Relaxed structures: B3PSb2

In strained B3PSb2, one Sb atom in 8 (site 1 of 2) was replaced by S, Sn or Te. All runs used one cell of 24 atoms, in which the atoms and the lattice normal to the strained plane relaxed.

B3PSb2 (P3m1), under +1% of biaxial strain in the (0001) plane ({111} on the underlying cubic axes), relaxed in PBEsol:
{"group": "P3m1", "cell": {"a": 3.58, "c": 8.653}, "sites": [["B", "1a", 0, 0, 0.9988], ["B", "1b", "1/3", "2/3", 0.6458], ["B", "1c", "2/3", "1/3", 0.3536], ["P", "1b", "1/3", "2/3", 0.4221], ["Sb", "1a", 0, 0, 0.7391], ["Sb", "1c", "2/3", "1/3", 0.0905]]}

S substituting for Sb (site 1 of 2) in B3PSb2 (P3m1), under +1% of biaxial strain in the (0001) plane ({111} on the underlying cubic axes), 1 in 8, relaxed in PBEsol:
{"group": "P3m1", "cell": {"a": 7.16, "c": 8.449}, "sites": [["B", "1a", 0, 0, 0.6637], ["B", "1b", "1/3", "2/3", 0.341], ["B", "1c", "2/3", "1/3", 0.0038], ["B", "3d", 0.1541, 0.3081, 0.9905], ["B", "3d", 0.3294, 0.1647, 0.3589], ["B", "3d", 0.5002, 0.0005, 0.6435], ["P", "1b", "1/3", "2/3", 0.5732], ["P", "3d", 0.3329, 0.1664, 0.5873], ["S", "1a", 0, 0, 0.9086], ["Sb", "1c", "2/3", "1/3", 0.27], ["Sb", "3d", 0.1633, 0.3266, 0.2581], ["Sb", "3d", 0.5011, 0.0022, 0.9082]]}

Sn substituting for Sb (site 1 of 2) in B3PSb2 (P3m1), under +1% of biaxial strain in the (0001) plane ({111} on the underlying cubic axes), 1 in 8, relaxed in PBEsol:
{"group": "P3m1", "cell": {"a": 7.16, "c": 8.699}, "sites": [["B", "1a", 0, 0, 0.6445], ["B", "1b", "1/3", "2/3", 0.3577], ["B", "1c", "2/3", "1/3", 0.0011], ["B", "3d", 0.1674, 0.3347, 0.004], ["B", "3d", 0.3344, 0.1672, 0.3544], ["B", "3d", 0.5001, 0.0001, 0.6465], ["P", "1b", "1/3", "2/3", 0.5795], ["P", "3d", 0.3318, 0.1659, 0.5771], ["Sb", "1c", "2/3", "1/3", 0.2585], ["Sb", "3d", 0.0012, 0.5006, 0.9091], ["Sb", "3d", 0.1671, 0.3342, 0.2597], ["Sn", "1a", 0, 0, 0.9057]]}

Te substituting for Sb (site 1 of 2) in B3PSb2 (P3m1), under +1% of biaxial strain in the (0001) plane ({111} on the underlying cubic axes), 1 in 8, relaxed in PBEsol:
{"group": "P3m1", "cell": {"a": 7.16, "c": 8.617}, "sites": [["B", "1a", 0, 0, 0.6384], ["B", "1b", "1/3", "2/3", 0.3531], ["B", "1c", "2/3", "1/3", 0.0029], ["B", "3d", 0.0003, 0.5001, 0.6435], ["B", "3d", 0.1681, 0.3363, 0.0023], ["B", "3d", 0.3329, 0.1665, 0.3555], ["P", "1b", "1/3", "2/3", 0.5783], ["P", "3d", 0.3346, 0.1673, 0.58], ["Sb", "1c", "2/3", "1/3", 0.2639], ["Sb", "3d", 0.1662, 0.3324, 0.2638], ["Sb", "3d", 0.5014, 0.0027, 0.9067], ["Te", "1a", 0, 0, 0.9082]]}
